Relaxed structures: Y4AuZn

In Y4AuZn, every Zn atom was replaced by Cd or Hg. Each began in the structure of Y4AuZn, and the atoms and the lattice relaxed within its symmetry.

Y4AuZn (P4/mmm), relaxed in PBEsol (VASP):
{"group": "P4/mmm", "cell": {"a": 3.525, "c": 12.266}, "sites": [["Au", "1a", 0, 0, 0], ["Y", "2g", 0, 0, 0.3599], ["Y", "2h", 0.5, 0.5, 0.1443], ["Zn", "1d", 0.5, 0.5, 0.5]]}

Y4AuZn (P4/mmm), relaxed in SCAN+rVV10 (VASP):
{"group": "P4/mmm", "cell": {"a": 3.56, "c": 12.497}, "sites": [["Au", "1a", 0, 0, 0], ["Y", "2g", 0, 0, 0.3635], ["Y", "2h", 0.5, 0.5, 0.1376], ["Zn", "1d", 0.5, 0.5, 0.5]]}

Y4AuCd (P4/mmm), relaxed in r2SCAN (VASP):
{"group": "P4/mmm", "cell": {"a": 3.6, "c": 12.948}, "sites": [["Au", "1a", 0, 0, 0], ["Cd", "1d", 0.5, 0.5, 0.5], ["Y", "2g", 0, 0, 0.347], ["Y", "2h", 0.5, 0.5, 0.1357]]}

Y4AuCd (P4/mmm), relaxed in SCAN+rVV10 (VASP):
{"group": "P4/mmm", "cell": {"a": 3.605, "c": 12.643}, "sites": [["Au", "1a", 0, 0, 0], ["Cd", "1d", 0.5, 0.5, 0.5], ["Y", "2g", 0, 0, 0.3478], ["Y", "2h", 0.5, 0.5, 0.1333]]}

Y4AuHg (P4/mmm), relaxed in r2SCAN (VASP):
{"group": "P4/mmm", "cell": {"a": 3.597, "c": 12.882}, "sites": [["Au", "1a", 0, 0, 0], ["Hg", "1d", 0.5, 0.5, 0.5], ["Y", "2g", 0, 0, 0.3503], ["Y", "2h", 0.5, 0.5, 0.1365]]}

Y4AuHg (P4/mmm), relaxed in SCAN+rVV10 (VASP):
{"group": "P4/mmm", "cell": {"a": 3.599, "c": 12.575}, "sites": [["Au", "1a", 0, 0, 0], ["Hg", "1d", 0.5, 0.5, 0.5], ["Y", "2g", 0, 0, 0.3524], ["Y", "2h", 0.5, 0.5, 0.1348]]}

Y4AuHg (P4/mmm), held on the lattice of Y4AuZn, relaxed in PBEsol (VASP):
{"group": "P4/mmm", "cell": {"a": 3.525, "c": 12.266}, "sites": [["Au", "1a", 0, 0, 0], ["Hg", "1d", 0.5, 0.5, 0.5], ["Y", "2g", 0, 0, 0.3442], ["Y", "2h", 0.5, 0.5, 0.1405]]}

Y4AuHg (P4/mmm), held on the lattice of Y4AuZn, relaxed in r2SCAN (VASP):
{"group": "P4/mmm", "cell": {"a": 3.57, "c": 12.649}, "sites": [["Au", "1a", 0, 0, 0], ["Hg", "1d", 0.5, 0.5, 0.5], ["Y", "2g", 0, 0, 0.3484], ["Y", "2h", 0.5, 0.5, 0.1378]]}

Y4AuHg (P4/mmm), held on the lattice of Y4AuZn, relaxed in SCAN+rVV10 (VASP):
{"group": "P4/mmm", "cell": {"a": 3.56, "c": 12.496}, "sites": [["Au", "1a", 0, 0, 0], ["Hg", "1d", 0.5, 0.5, 0.5], ["Y", "2g", 0, 0, 0.3513], ["Y", "2h", 0.5, 0.5, 0.1358]]}
